Relaxed structures: KNbO3

In KNbO3, one O atom in 21 was replaced by H, S or Se. All runs used one cell of 35 atoms, in which the atoms and the lattice relaxed.

H substituting for O in KNbO3 (R3m), 1 in 21, relaxed in r2SCAN:
35
Lattice="0.0406 -0.0234 -6.9364 5.7177 -6.5548 -2.3672 -2.8182 -8.1349 2.3012" pbc="T T T"
O 2.926 -9.829 -6.93
O 1.508 -7.369 -6.895
O 4.361 -7.39 -6.94
K 2.889 -4.926 -6.909
O 1.458 -2.453 -6.865
K 0.045 -0.03 -6.858
Nb 2.993 -11.489 -5.857
Nb 0.104 -6.555 -5.776
Nb 5.63 -6.496 -5.689
O 2.95 -13.108 -4.642
O 1.497 -10.638 -4.61
O 0.042 -8.175 -4.568
K 2.898 -8.18 -4.614
O -1.37 -5.722 -4.599
O 1.461 -5.725 -4.587
O 4.303 -5.728 -4.613
K 0.046 -3.254 -4.581
O 2.85 -3.26 -4.578
Nb 0.163 -9.862 -3.544
Nb 2.8 -4.868 -3.377
K 2.907 -11.434 -2.319
H -1.365 -8.974 -2.278
O 1.441 -8.976 -2.28
O 4.292 -8.994 -2.328
K 0.033 -6.553 -2.28
O 2.874 -6.538 -2.29
O -1.377 -4.085 -2.266
O 1.451 -4.087 -2.256
O 0.041 -1.637 -2.285
Nb 2.876 -8.167 -1.149
Nb -0.028 -3.248 -1.092
O 1.471 -12.239 0.008
K 0.034 -9.776 -0.003
O -1.374 -7.357 0.012
O 0.021 -4.894 0.041

H substituting for O in KNbO3 (R3m), 1 in 21, relaxed in PBEsol:
35
Lattice="0.037 -0.0213 -6.9166 5.6962 -6.534 -2.3557 -2.8115 -8.1145 2.2955" pbc="T T T"
O 2.909 -9.798 -6.909
O 4.342 -7.365 -6.919
O 1.499 -7.348 -6.873
K 2.874 -4.912 -6.886
O 1.444 -2.441 -6.845
K 0.042 -0.029 -6.835
Nb 2.975 -11.454 -5.825
Nb 0.096 -6.535 -5.748
Nb 5.613 -6.478 -5.667
O 2.936 -13.071 -4.628
O 1.49 -10.612 -4.598
O 0.034 -8.151 -4.554
K 2.885 -8.157 -4.596
O -1.368 -5.709 -4.591
O 1.449 -5.706 -4.573
O 4.279 -5.703 -4.594
K 0.043 -3.244 -4.566
O 2.832 -3.244 -4.564
Nb 0.158 -9.834 -3.523
Nb 2.796 -4.858 -3.365
K 2.896 -11.401 -2.304
O 4.269 -8.966 -2.319
H -1.37 -8.948 -2.271
O 1.426 -8.949 -2.273
K 0.03 -6.535 -2.269
O 2.859 -6.516 -2.283
O -1.377 -4.074 -2.263
O 0.038 -1.629 -2.283
O 1.441 -4.07 -2.245
Nb 2.867 -8.145 -1.136
Nb -0.021 -3.243 -1.085
O 1.46 -12.204 0.01
K 0.032 -9.75 0
O -1.372 -7.339 0.008
O 0.018 -4.879 0.04

H substituting for O in KNbO3 (R3m), 1 in 21, relaxed in r2SCAN+D3(BJ)-ATM:
35
Lattice="0.0373 -0.0219 -6.923 5.7018 -6.5404 -2.3587 -2.8138 -8.1215 2.2971" pbc="T T T"
O 2.912 -9.807 -6.915
O 1.501 -7.354 -6.88
O 4.346 -7.373 -6.927
K 2.88 -4.916 -6.892
O 1.446 -2.445 -6.851
K 0.042 -0.029 -6.845
Nb 2.98 -11.467 -5.835
Nb 0.099 -6.543 -5.756
Nb 5.62 -6.485 -5.674
O 2.938 -13.081 -4.633
O 1.488 -10.617 -4.599
O 0.034 -8.157 -4.557
K 2.888 -8.164 -4.601
O -1.371 -5.712 -4.594
O 1.451 -5.712 -4.579
O 4.288 -5.712 -4.602
K 0.043 -3.249 -4.571
O 2.837 -3.248 -4.569
Nb 0.157 -9.844 -3.528
Nb 2.797 -4.862 -3.367
K 2.897 -11.413 -2.309
H -1.372 -8.955 -2.273
O 1.429 -8.956 -2.274
O 4.275 -8.975 -2.322
K 0.031 -6.54 -2.272
O 2.864 -6.523 -2.287
O -1.378 -4.077 -2.264
O 0.04 -1.633 -2.285
O 1.445 -4.078 -2.25
Nb 2.87 -8.153 -1.14
Nb -0.024 -3.245 -1.087
O 1.462 -12.215 0.009
K 0.032 -9.76 0.003
O -1.373 -7.346 0.008
O 0.018 -4.884 0.04

S substituting for O in KNbO3 (R3m), 1 in 21, relaxed in r2SCAN:
35
Lattice="0.2396 -0.0518 -7.0926 6.0429 -6.7673 -2.6081 -2.8027 -8.199 2.3994" pbc="T T T"
K 3.243 -5.083 -7.272
O 3.354 -10.075 -7.149
O 4.566 -7.53 -7.063
O 1.84 -2.673 -7.135
Nb 3.468 -11.673 -6.147
Nb 0.444 -6.68 -6.09
Nb 5.999 -6.617 -6.051
K 3.293 -8.394 -4.869
O 4.726 -10.918 -4.808
O 1.88 -10.842 -4.792
O 0.434 -8.397 -4.785
K 0.237 -3.482 -4.797
O 3.219 -3.515 -4.818
O 3.199 -13.296 -4.713
O 1.693 -5.887 -4.714
O 4.548 -5.938 -4.741
O -1.282 -5.773 -4.513
Nb 0.567 -9.993 -3.803
Nb 3.205 -5.025 -3.75
K 3.339 -11.611 -2.508
K 0.321 -6.585 -2.46
O 1.814 -9.243 -2.435
O 4.628 -9.114 -2.354
O 3.092 -6.729 -2.396
O 1.546 -4.112 -2.422
S -1.215 -9.124 -2.261
O 0.004 -1.681 -2.165
Nb 3.261 -8.339 -1.425
Nb 0.269 -3.31 -1.324
K 3.241 -14.925 -0.217
O 1.442 -7.449 -0.053
O 1.662 -12.477 -0.021
K 0.38 -9.987 -0.035
O 0.093 -4.986 0.052
O -1.453 -7.338 0.232

S substituting for O in KNbO3 (R3m), 1 in 21, relaxed in r2SCAN+D3(BJ)-ATM:
35
Lattice="0.2129 -0.0418 -7.064 5.9886 -6.7294 -2.5674 -2.8014 -8.1855 2.3908" pbc="T T T"
K 3.396 -14.911 -7.239
K 3.182 -5.05 -7.212
O 3.297 -10.032 -7.105
O 1.8 -2.65 -7.102
O 4.506 -7.492 -7.02
Nb 3.402 -11.627 -6.098
Nb 0.393 -6.647 -6.047
Nb 5.92 -6.569 -5.987
O 4.664 -10.869 -4.764
O 1.838 -10.803 -4.765
O 0.391 -8.359 -4.751
K 3.231 -8.351 -4.828
K 0.201 -3.458 -4.763
O 3.183 -3.488 -4.789
O 3.137 -13.243 -4.671
O 1.653 -5.855 -4.681
O 4.495 -5.911 -4.694
O -1.285 -5.77 -4.505
Nb 0.524 -9.953 -3.772
Nb 3.14 -4.984 -3.7
K 3.278 -11.565 -2.468
O 1.78 -9.209 -2.412
O 3.054 -6.698 -2.37
K 0.285 -6.567 -2.427
O 1.53 -4.102 -2.403
O 4.591 -9.088 -2.335
S -1.235 -9.108 -2.242
O -0.011 -1.669 -2.157
Nb 3.22 -8.307 -1.399
Nb 0.239 -3.291 -1.302
O 1.632 -12.435 -0.001
K 0.35 -9.952 -0.018
O 1.428 -7.43 -0.038
O 0.076 -4.968 0.061
O -1.461 -7.324 0.23

Se substituting for O in KNbO3 (R3m), 1 in 21, relaxed in r2SCAN:
35
Lattice="0.5391 -0.2971 -7.2345 6.6151 -7.013 -3.1301 -2.7673 -8.0014 2.2797" pbc="T T T"
K 3.881 -5.449 -7.812
O 4.02 -10.31 -7.715
O 5.24 -7.82 -7.614
O 2.25 -2.887 -7.417
Nb 4.211 -12.005 -6.717
Nb 6.753 -7.088 -6.625
Nb 1.007 -6.995 -6.52
O 5.35 -11.083 -5.393
K 3.915 -8.7 -5.394
O 3.86 -13.427 -5.328
O 2.361 -10.966 -5.249
O 0.918 -8.494 -5.188
O 5.144 -6.16 -5.245
O 2.218 -6.084 -5.159
K 0.663 -3.806 -5.088
O -1.118 -5.769 -4.55
Nb 1.083 -10.194 -4.223
Nb 3.837 -5.396 -4.236
K 4.014 -11.799 -3.077
O 0.886 -11.724 -2.889
O 2.272 -9.314 -2.88
K 0.843 -6.657 -2.886
O 3.553 -6.843 -2.848
O 5.111 -9.247 -2.739
O 1.619 -4.089 -2.581
Se -0.918 -9.067 -2.531
O 0.033 -1.626 -2.201
Nb 3.746 -8.539 -1.832
Nb 0.418 -3.393 -1.453
O 2.117 -12.479 -0.549
K 0.804 -10.116 -0.41
O 1.658 -7.437 -0.4
O 0.25 -4.927 -0.134
O -1.291 -7.209 0.061
K -2.703 -7.98 2.178

Se substituting for O in KNbO3 (R3m), 1 in 21, relaxed in PBEsol:
35
Lattice="0.3111 -0.1235 -7.106 6.1759 -6.7996 -2.7392 -2.7911 -8.1107 2.3468" pbc="T T T"
K 3.391 -5.159 -7.383
O 3.506 -10.09 -7.286
O 4.691 -7.56 -7.168
O 1.978 -2.753 -7.223
Nb 3.642 -11.708 -6.266
Nb 0.586 -6.748 -6.191
Nb 6.136 -6.686 -6.136
O 4.894 -10.926 -4.968
K 3.456 -8.445 -4.972
O 3.337 -13.258 -4.86
O 2.035 -10.839 -4.932
O 0.569 -8.397 -4.911
K 0.302 -3.6 -4.877
O 4.673 -5.979 -4.84
O 1.797 -5.914 -4.824
O -1.263 -5.767 -4.515
Nb 0.728 -10.015 -3.92
Nb 3.338 -5.089 -3.846
O 0.552 -11.674 -2.582
K 3.517 -11.587 -2.646
O 1.937 -9.237 -2.57
K 0.439 -6.562 -2.572
O 3.172 -6.713 -2.507
O 1.594 -4.091 -2.511
O 4.742 -9.077 -2.429
Se -1.149 -9.106 -2.349
O 0.004 -1.66 -2.159
Nb 3.368 -8.342 -1.509
Nb 0.35 -3.331 -1.377
K 3.368 -14.854 -0.424
O 1.751 -12.418 -0.168
O 1.487 -7.419 -0.173
K 0.512 -9.979 -0.128
O 0.138 -4.946 -0.028
O -1.428 -7.26 0.191

Se substituting for O in KNbO3 (R3m), 1 in 21, relaxed in r2SCAN+D3(BJ)-ATM:
35
Lattice="0.3261 -0.1216 -7.1245 6.2018 -6.821 -2.7562 -2.7915 -8.1261 2.361" pbc="T T T"
K 3.413 -5.171 -7.413
O 3.548 -10.12 -7.304
O 4.722 -7.579 -7.187
O 1.996 -2.759 -7.235
Nb 3.678 -11.735 -6.292
Nb 0.61 -6.76 -6.216
Nb 6.172 -6.707 -6.177
O 4.919 -10.956 -4.978
K 3.478 -8.464 -4.993
O 3.365 -13.292 -4.868
O 2.055 -10.86 -4.937
O 0.595 -8.421 -4.92
O 4.699 -5.991 -4.863
K 0.32 -3.608 -4.89
O 1.821 -5.93 -4.837
O -1.254 -5.774 -4.513
Nb 0.749 -10.035 -3.938
Nb 3.37 -5.105 -3.877
K 3.541 -11.62 -2.654
O 0.573 -11.702 -2.58
O 1.961 -9.261 -2.574
K 0.462 -6.568 -2.581
O 3.201 -6.737 -2.517
O 1.592 -4.091 -2.51
O 4.767 -9.101 -2.44
Se -1.132 -9.115 -2.345
O 0.006 -1.664 -2.157
Nb 3.393 -8.364 -1.529
Nb 0.35 -3.332 -1.383
K 3.394 -14.891 -0.432
O 1.77 -12.45 -0.167
O 1.495 -7.434 -0.173
K 0.529 -10.008 -0.126
O 0.146 -4.963 -0.022
O -1.425 -7.273 0.204
